Relaxed structures: Pt3Cu4

Biaxial strain was applied to Pt3Cu4 in the (10-10) plane. Positive strain is tensile. Indices refer to the conventional cell of the ordered crystal (R3m). On the cubic axes of the simpler crystal in which Cu and Pt aren't told apart, (10-10) is of the type {211}. The atoms and the rest of the lattice relaxed, so that the only stress is the imposed one.

Pt3Cu4 (R3m), -1.5% biaxial strain in the (10-10) plane, relaxed in r2SCAN (VASP):
{"group": "Cm", "cell": {"a": 4.734, "b": 2.657, "c": 14.745, "beta": 95.47}, "sites": [["Cu", "2a", 0.2121, 0.5, 0.1286], ["Cu", "2a", 0.2874, 0, 0.8667], ["Cu", "2a", 0.3578, 0.5, 0.578], ["Cu", "2a", 0.4999, 0.5, 0.9976], ["Pt", "2a", 0.0725, 0.5, 0.7223], ["Pt", "2a", 0.144, 0, 0.4355], ["Pt", "2a", 0.4262, 0, 0.2714]]}

Pt3Cu4 (R3m), -1.5% biaxial strain in the (10-10) plane, relaxed in PBEsol (VASP):
{"group": "Cm", "cell": {"a": 4.705, "b": 2.641, "c": 14.662, "beta": 95.45}, "sites": [["Cu", "2a", 0.2115, 0.5, 0.1292], ["Cu", "2a", 0.2877, 0, 0.8664], ["Cu", "2a", 0.3584, 0.5, 0.5775], ["Cu", "2a", 0.4996, 0.5, 0.9978], ["Pt", "2a", 0.0729, 0.5, 0.722], ["Pt", "2a", 0.1441, 0, 0.4347], ["Pt", "2a", 0.4258, 0, 0.2723]]}

Pt3Cu4 (R3m), +1.5% biaxial strain in the (10-10) plane, relaxed in r2SCAN (VASP):
{"group": "Cm", "cell": {"a": 4.616, "b": 2.738, "c": 15.222, "beta": 96.44}, "sites": [["Cu", "2a", 0.0014, 0, 0.0024], ["Cu", "2a", 0.1395, 0, 0.4224], ["Cu", "2a", 0.2099, 0.5, 0.1345], ["Cu", "2a", 0.2927, 0, 0.8702], ["Pt", "2a", 0.0787, 0.5, 0.7281], ["Pt", "2a", 0.3532, 0.5, 0.564], ["Pt", "2a", 0.4245, 0, 0.2784]]}

Pt3Cu4 (R3m), +1.5% biaxial strain in the (10-10) plane, relaxed in PBEsol (VASP):
{"group": "Cm", "cell": {"a": 4.59, "b": 2.722, "c": 15.137, "beta": 96.46}, "sites": [["Cu", "2a", 0.2076, 0.5, 0.1306], ["Cu", "2a", 0.2899, 0, 0.8651], ["Cu", "2a", 0.3604, 0.5, 0.5771], ["Cu", "2a", 0.4986, 0.5, 0.9979], ["Pt", "2a", 0.0754, 0.5, 0.7212], ["Pt", "2a", 0.1462, 0, 0.435], ["Pt", "2a", 0.4219, 0, 0.2731]]}

Pt3Cu4 (R3m), +3% biaxial strain in the (10-10) plane, relaxed in r2SCAN (VASP):
{"group": "Cm", "cell": {"a": 4.564, "b": 2.778, "c": 15.459, "beta": 96.89}, "sites": [["Cu", "2a", 0.0018, 0, 0.0024], ["Cu", "2a", 0.1383, 0, 0.4225], ["Cu", "2a", 0.2093, 0.5, 0.1351], ["Cu", "2a", 0.2946, 0, 0.8695], ["Pt", "2a", 0.0812, 0.5, 0.7281], ["Pt", "2a", 0.3508, 0.5, 0.5636], ["Pt", "2a", 0.424, 0, 0.2788]]}

Pt3Cu4 (R3m), +3% biaxial strain in the (10-10) plane, relaxed in PBEsol (VASP):
{"group": "Cm", "cell": {"a": 4.539, "b": 2.762, "c": 15.376, "beta": 97.02}, "sites": [["Cu", "2a", 0.0023, 0, 0.0021], ["Cu", "2a", 0.1375, 0, 0.423], ["Cu", "2a", 0.2087, 0.5, 0.1356], ["Cu", "2a", 0.2954, 0, 0.8686], ["Pt", "2a", 0.0811, 0.5, 0.7266], ["Pt", "2a", 0.3517, 0.5, 0.5648], ["Pt", "2a", 0.4233, 0, 0.2792]]}

Pt3Cu4 (R3m), +3% biaxial strain in the (10-10) plane, other dimensions held, relaxed in r2SCAN (VASP):
{"group": "Cm", "cell": {"a": 4.672, "b": 2.778, "c": 15.429, "beta": 95.79}, "sites": [["Cu", "2a", 0.2055, 0.5, 0.131], ["Cu", "2a", 0.289, 0, 0.8644], ["Cu", "2a", 0.3632, 0.5, 0.5773], ["Cu", "2a", 0.4966, 0.5, 0.9977], ["Pt", "2a", 0.0765, 0.5, 0.7209], ["Pt", "2a", 0.1496, 0, 0.4364], ["Pt", "2a", 0.4196, 0, 0.2722]]}

Pt3Cu4 (R3m), +3% biaxial strain in the (10-10) plane, other dimensions held, relaxed in PBEsol (VASP):
{"group": "Cm", "cell": {"a": 4.645, "b": 2.762, "c": 15.342, "beta": 95.79}, "sites": [["Cu", "2a", 0.2083, 0.5, 0.132], ["Cu", "2a", 0.2889, 0, 0.864], ["Cu", "2a", 0.3606, 0.5, 0.5767], ["Cu", "2a", 0.4985, 0.5, 0.998], ["Pt", "2a", 0.0751, 0.5, 0.7204], ["Pt", "2a", 0.147, 0, 0.4351], ["Pt", "2a", 0.4217, 0, 0.2738]]}
